Relaxed structures: TaWMoS6

Biaxial strain was applied to a sheet of TaWMoS6 in its plane. Positive strain is tensile. Only the atoms relaxed in the strained cells.

A sheet of TaWMoS6, relaxed in r2SCAN:
9
Lattice="8.597 -0.0003 0 -0.6145 3.1922 0 0 0 16.1616" pbc="T T F"
S 1.844 0.355 6.548
S 4.261 2.476 6.528
S 7.411 1.427 6.551
W 0.04 0.008 8.082
Ta 5.497 1.058 8.082
Mo 2.431 2.123 8.082
S 1.844 0.355 9.616
S 7.411 1.427 9.613
S 4.261 2.476 9.636

A sheet of TaWMoS6, relaxed in r2SCAN+SOC:
9
Lattice="8.5958 0.0003 0 -0.6142 3.1907 0 0 0 16.1616" pbc="T T F"
S 1.844 0.355 6.547
S 4.26 2.475 6.527
S 7.41 1.426 6.552
W 0.041 0.008 8.082
Ta 5.497 1.058 8.082
Mo 2.43 2.122 8.082
S 1.844 0.355 9.617
S 7.41 1.426 9.612
S 4.26 2.475 9.637

A sheet of TaWMoS6, -1.2% biaxial strain in its plane, relaxed in r2SCAN:
9
Lattice="8.4926 -0.0005 0 -0.6072 3.1539 0 0 0 16.1616" pbc="T T F"
S 1.823 0.351 6.535
S 7.32 1.409 6.538
S 4.209 2.446 6.515
W 0.038 0.007 8.082
Ta 5.43 1.045 8.082
Mo 2.402 2.098 8.082
S 1.823 0.351 9.629
S 7.32 1.409 9.626
S 4.209 2.446 9.649

A sheet of TaWMoS6, -1.2% biaxial strain in its plane, relaxed in PBEsol:
9
Lattice="8.3917 -0.0007 0 -0.6 3.1167 0 0 0 16.1616" pbc="T T F"
S 1.806 0.348 6.528
S 7.233 1.392 6.529
S 4.155 2.416 6.507
W 0.036 0.007 8.082
Ta 5.367 1.033 8.082
Mo 2.375 2.073 8.082
S 1.806 0.348 9.636
S 7.233 1.392 9.635
S 4.155 2.416 9.657

A sheet of TaWMoS6, +1.2% biaxial strain in its plane, relaxed in r2SCAN:
9
Lattice="8.6989 -0.0005 0 -0.6219 3.2305 0 0 0 16.1616" pbc="T T F"
S 4.311 2.505 6.54
S 1.864 0.359 6.561
S 7.5 1.444 6.564
W 0.042 0.008 8.082
Ta 5.563 1.071 8.082
Mo 2.459 2.149 8.082
S 1.864 0.359 9.603
S 7.5 1.444 9.6
S 4.311 2.505 9.624

A sheet of TaWMoS6, +1.2% biaxial strain in its plane, relaxed in PBEsol:
9
Lattice="8.5955 -0.0007 0 -0.6146 3.1925 0 0 0 16.1616" pbc="T T F"
S 4.254 2.474 6.535
S 1.847 0.356 6.557
S 7.411 1.427 6.556
W 0.039 0.007 8.082
Ta 5.498 1.058 8.082
Mo 2.433 2.124 8.082
S 1.847 0.356 9.606
S 7.411 1.427 9.607
S 4.254 2.474 9.629

A sheet of TaWMoS6, +2.4% biaxial strain in its plane, relaxed in r2SCAN:
9
Lattice="8.802 -0.0005 0 -0.6293 3.2688 0 0 0 16.1616" pbc="T T F"
S 1.884 0.363 6.574
S 7.59 1.461 6.575
S 4.362 2.535 6.553
W 0.043 0.008 8.082
Ta 5.63 1.084 8.082
Mo 2.488 2.174 8.082
S 1.884 0.363 9.59
S 7.59 1.461 9.588
S 4.362 2.535 9.611

A sheet of TaWMoS6, +2.4% biaxial strain in its plane, relaxed in PBEsol:
9
Lattice="8.6975 -0.0007 0 -0.6219 3.2303 0 0 0 16.1616" pbc="T T F"
S 4.304 2.504 6.548
S 1.868 0.36 6.571
S 7.5 1.444 6.57
W 0.04 0.008 8.082
Ta 5.563 1.071 8.082
Mo 2.461 2.149 8.082
S 1.868 0.36 9.593
S 7.5 1.444 9.594
S 4.304 2.504 9.616

A sheet of TaWMoS6, +2.4% biaxial strain in its plane, relaxed in r2SCAN+SOC:
9
Lattice="8.8024 0.0003 0 -0.629 3.2674 0 0 0 16.1616" pbc="T T F"
S 1.884 0.363 6.573
S 7.591 1.461 6.575
S 4.363 2.534 6.552
W 0.044 0.008 8.082
Ta 5.631 1.084 8.082
Mo 2.487 2.173 8.082
S 1.884 0.363 9.591
S 7.591 1.461 9.589
S 4.363 2.534 9.612
